Relaxed structures: Zn2SSe

The crystal structure of Zn2SSe at 3 GPa was changed from P3m1 to P-4m2 or R3m. The composition was held, and the atoms and the lattice relaxed at 3 GPa within each structure's symmetry.

Zn2SSe (P-4m2), at 3 GPa, relaxed in PBE (VASP):
{"group": "P-4m2", "cell": {"a": 3.897, "c": 5.509}, "sites": [["S", "1b", 0.5, 0.5, 0], ["Se", "1d", 0, 0, 0.5], ["Zn", "2g", 0, 0.5, 0.2363]]}

Zn2SSe (R3m), at 3 GPa, relaxed in PBE (VASP):
{"group": "R3m", "cell": {"a": 3.896, "c": 19.109}, "sites": [["S", "3a", 0, 0, 0.8744], ["Se", "3a", 0, 0, 0.3757], ["Zn", "3a", 0, 0, 0.5038], ["Zn", "3a", 0, 0, 0.996]]}
